Trigonal MgHg2Te3 from first principles

This crystal was built from MgCd2Te3 (P3m1; itself made from CdTe by substitution) by replacing Cd by Hg.

GPAW relaxed the cell in PBEsol, with GPAW's PBE PAW data sets, plane waves to 550 eV, Gaussian smearing of 0.02 eV. That geometry also served for the hybrid HSE06 (VASP) and r2SCAN (VASP). A copy was also relaxed with the machine-learned potential PET-MAD-S 1.6.

Computing times, on virtual CPUs of a shared server
Method | k-points | One run
PBEsol (GPAW) | 6×6×2 | 73 s on 2 CPUs
r2SCAN (VASP) | 6×6×2 | not given
HSE06 (VASP) | 3×3×1 | not given
PET-MAD-S 1.6 | n/a | under 1 s on 1 CPU
One run is the wall time to compute the 6-atom cell from scratch, at fixed geometry with those k-points, plus any analysis of its bands, orbitals and charges, which differs between methods.

Spin-orbit coupling is left out of the properties listed below, though the crystal holds Hg and Te.

data_MgHg2Te3
_symmetry_space_group_name_H-M 'P3m1'
_symmetry_Int_Tables_number 156
_cell_length_a 4.6
_cell_length_b 4.6
_cell_length_c 11.179
_cell_angle_alpha 90
_cell_angle_beta 90
_cell_angle_gamma 120
loop_
_atom_site_label
_atom_site_fract_x
_atom_site_fract_y
_atom_site_fract_z
Mg1 0.6667 0.3333 0.6691
Hg1 0 0 0.9987
Hg2 0.3333 0.6667 0.3349
Te1 0 0 0.7453
Te2 0.6667 0.3333 0.4189
Te3 0.3333 0.6667 0.0831

Mg has 4 Te at 2.79 to 2.80 Å; Hg has 4 Te at 2.81 to 2.83 Å.

Property | Method and value
Band gap (eV) | PBEsol gives 0.00, HSE06 gives 0.65, r2SCAN gives 0.25
Formation energy (eV/atom) | PBEsol gives −0.378, PET-MAD-S 1.6 gives −0.502
Volume per atom (Å³) | PBEsol gives 34.14, PET-MAD-S 1.6 gives 34.92
Bulk modulus (GPa) | PET-MAD-S 1.6 gives 38

It has no band gap in PBEsol. Local-orbital PBE in the program CP2K has no result, as it failed a test of convergence.

At 0 K, PET-MAD-S 1.6 finds no imaginary vibration in a supercell of 24 atoms.